Relaxed structures: V3CAs

In V3CAs, every V atom was replaced by Nb, Mo or W. Each began in the structure of V3CAs, and the atoms and the lattice relaxed within its symmetry.

V3CAs (Cmcm), relaxed in r2SCAN (our DFT code):
{"group": "Cmcm", "cell": {"a": 3.134, "b": 10.022, "c": 7.631}, "sites": [["As", "4c", 0, 0.258, 0.25], ["C", "4a", 0, 0, 0], ["V", "4c", 0, 0.0453, 0.75], ["V", "8f", 0, 0.3733, 0.552]]}

V3CAs (Cmcm), relaxed in PBEsol (our DFT code):
{"group": "Cmcm", "cell": {"a": 3.083, "b": 9.977, "c": 7.627}, "sites": [["As", "4c", 0, 0.2572, 0.25], ["C", "4a", 0, 0, 0], ["V", "4c", 0, 0.0461, 0.75], ["V", "8f", 0, 0.3725, 0.5498]]}

V3CAs (Cmcm), relaxed in N12 (VASP):
{"group": "Cmcm", "cell": {"a": 3.076, "b": 9.78, "c": 7.604}, "sites": [["As", "4c", 0, 0.254, 0.25], ["C", "4a", 0, 0, 0], ["V", "4c", 0, 0.0499, 0.75], ["V", "8f", 0, 0.3705, 0.5484]]}

V3CAs (Cmcm), relaxed in r2SCAN+SOC (our DFT code):
{"group": "Cmcm", "cell": {"a": 3.133, "b": 10.024, "c": 7.63}, "sites": [["As", "4c", 0, 0.258, 0.25], ["C", "4a", 0, 0, 0], ["V", "4c", 0, 0.0453, 0.75], ["V", "8f", 0, 0.3733, 0.552]]}

V3CAs (Cmcm), relaxed in HSE06 (our DFT code):
{"group": "Cmcm", "cell": {"a": 3.115, "b": 9.941, "c": 7.565}, "sites": [["As", "4c", 0, 0.258, 0.25], ["C", "4a", 0, 0, 0], ["V", "4c", 0, 0.0428, 0.75], ["V", "8f", 0, 0.3733, 0.5517]]}

Nb3CAs (Cmcm), relaxed in PBEsol (our DFT code):
{"group": "Cmcm", "cell": {"a": 3.325, "b": 10.682, "c": 8.168}, "sites": [["As", "4c", 0, 0.2564, 0.25], ["C", "4a", 0, 0, 0], ["Nb", "4c", 0, 0.0561, 0.75], ["Nb", "8f", 0, 0.3696, 0.5538]]}

Nb3CAs (Cmcm), relaxed in N12 (VASP):
{"group": "Cmcm", "cell": {"a": 3.308, "b": 10.601, "c": 8.125}, "sites": [["As", "4c", 0, 0.2549, 0.25], ["C", "4a", 0, 0, 0], ["Nb", "4c", 0, 0.0588, 0.75], ["Nb", "8f", 0, 0.3689, 0.5534]]}

Nb3CAs (Cmcm), relaxed in r2SCAN+SOC (our DFT code):
{"group": "Cmcm", "cell": {"a": 3.367, "b": 10.766, "c": 8.194}, "sites": [["As", "4c", 0, 0.2578, 0.25], ["C", "4a", 0, 0, 0], ["Nb", "4c", 0, 0.0551, 0.75], ["Nb", "8f", 0, 0.3701, 0.5548]]}

Mo3CAs (Cmcm), relaxed in PBEsol (our DFT code):
{"group": "Cmcm", "cell": {"a": 3.092, "b": 10.884, "c": 7.943}, "sites": [["As", "4c", 0, 0.2645, 0.25], ["C", "4a", 0, 0, 0], ["Mo", "4c", 0, 0.0434, 0.75], ["Mo", "8f", 0, 0.3741, 0.5547]]}

Mo3CAs (Cmcm), relaxed in N12 (VASP):
{"group": "Cmcm", "cell": {"a": 3.083, "b": 10.824, "c": 7.898}, "sites": [["As", "4c", 0, 0.2636, 0.25], ["C", "4a", 0, 0, 0], ["Mo", "4c", 0, 0.0459, 0.75], ["Mo", "8f", 0, 0.3734, 0.5538]]}

Mo3CAs (Cmcm), relaxed in r2SCAN+SOC (our DFT code):
{"group": "Cmcm", "cell": {"a": 3.131, "b": 10.939, "c": 7.965}, "sites": [["As", "4c", 0, 0.2642, 0.25], ["C", "4a", 0, 0, 0], ["Mo", "4c", 0, 0.0454, 0.75], ["Mo", "8f", 0, 0.3755, 0.5571]]}

W3CAs (Cmcm), relaxed in PBEsol (our DFT code):
{"group": "Cmcm", "cell": {"a": 3.09, "b": 11.013, "c": 7.94}, "sites": [["As", "4c", 0, 0.2653, 0.25], ["C", "4a", 0, 0, 0], ["W", "4c", 0, 0.0427, 0.75], ["W", "8f", 0, 0.3742, 0.5551]]}

W3CAs (Cmcm), relaxed in N12 (VASP):
{"group": "Cmcm", "cell": {"a": 3.089, "b": 10.945, "c": 7.885}, "sites": [["As", "4c", 0, 0.2639, 0.25], ["C", "4a", 0, 0, 0], ["W", "4c", 0, 0.046, 0.75], ["W", "8f", 0, 0.3737, 0.5549]]}

W3CAs (Cmcm), relaxed in r2SCAN+SOC (our DFT code):
{"group": "Cmcm", "cell": {"a": 3.115, "b": 11.062, "c": 7.945}, "sites": [["As", "4c", 0, 0.2652, 0.25], ["C", "4a", 0, 0, 0], ["W", "4c", 0, 0.0435, 0.75], ["W", "8f", 0, 0.375, 0.5562]]}

W3CAs (Cmcm), relaxed in HSE06 (our DFT code):
{"group": "Cmcm", "cell": {"a": 3.101, "b": 11.018, "c": 7.928}, "sites": [["As", "4c", 0, 0.2647, 0.25], ["C", "4a", 0, 0, 0], ["W", "4c", 0, 0.0452, 0.75], ["W", "8f", 0, 0.3761, 0.5579]]}

Nb3CAs (Cmcm), held on the lattice of V3CAs, relaxed in r2SCAN (our DFT code):
{"group": "Cmcm", "cell": {"a": 3.133, "b": 10.023, "c": 7.631}, "sites": [["As", "4c", 0, 0.253, 0.25], ["C", "4a", 0, 0, 0], ["Nb", "4c", 0, 0.0604, 0.75], ["Nb", "8f", 0, 0.3649, 0.5539]]}

Nb3CAs (Cmcm), held on the lattice of V3CAs, relaxed in PBEsol (our DFT code):
{"group": "Cmcm", "cell": {"a": 3.083, "b": 9.976, "c": 7.627}, "sites": [["As", "4c", 0, 0.2532, 0.25], ["C", "4a", 0, 0, 0], ["Nb", "4c", 0, 0.059, 0.75], ["Nb", "8f", 0, 0.3648, 0.5533]]}

Nb3CAs (Cmcm), held on the lattice of V3CAs, relaxed in N12 (VASP):
{"group": "Cmcm", "cell": {"a": 3.076, "b": 9.78, "c": 7.604}, "sites": [["As", "4c", 0, 0.2518, 0.25], ["C", "4a", 0, 0, 0], ["Nb", "4c", 0, 0.0592, 0.75], ["Nb", "8f", 0, 0.3642, 0.5528]]}

Nb3CAs (Cmcm), held on the lattice of V3CAs, relaxed in r2SCAN+SOC (our DFT code):
{"group": "Cmcm", "cell": {"a": 3.133, "b": 10.024, "c": 7.63}, "sites": [["As", "4c", 0, 0.253, 0.25], ["C", "4a", 0, 0, 0], ["Nb", "4c", 0, 0.0604, 0.75], ["Nb", "8f", 0, 0.3649, 0.5539]]}
